Computed properties of ZnSiS3 (R3m)

The starting structure is that of In2Se3 (C2/m), with In replaced by equal parts of Zn and Si and Se replaced by S in one ordered arrangement.

Structure relaxed by PBE+D3(BJ) in the program VASP.

Computing times, on virtual CPUs of a shared server
Method | k-points | One run
PBE+D3(BJ) (VASP) | 13×13×13 | 3.4 min on 1 CPU
One run is the wall time to compute the 5-atom cell from scratch, at fixed geometry with those k-points, plus any analysis of its bands, orbitals and charges, which differs between methods.

The density of states is a broadened average over interpolated bands, and can be 20% or more from the value at the Fermi level itself. The formation energy's elemental references include the S8 molecule. The k-mesh alone can make changes of about 3% in the density of states, so its trend here is hardly resolved.

data_ZnSiS3
_symmetry_space_group_name_H-M 'R3m'
_symmetry_Int_Tables_number 160
_cell_length_a 3.442
_cell_length_b 3.442
_cell_length_c 26.791
_cell_angle_alpha 90
_cell_angle_beta 90
_cell_angle_gamma 120
loop_
_atom_site_label
_atom_site_fract_x
_atom_site_fract_y
_atom_site_fract_z
Si1 0 0 0.6636
S1 0 0 0.2811
S2 0 0 0.8207
S3 0 0 0.0431
Zn1 0 0 0.1916

Property | PBE+D3(BJ)
Formation energy (eV/atom) | −0.563
Volume per atom (Å³) | 18.33
Density of states at E_F (states/eV per atom) | 0.24

It has no band gap in PBE+D3(BJ), and the states at the Fermi level are mainly S p.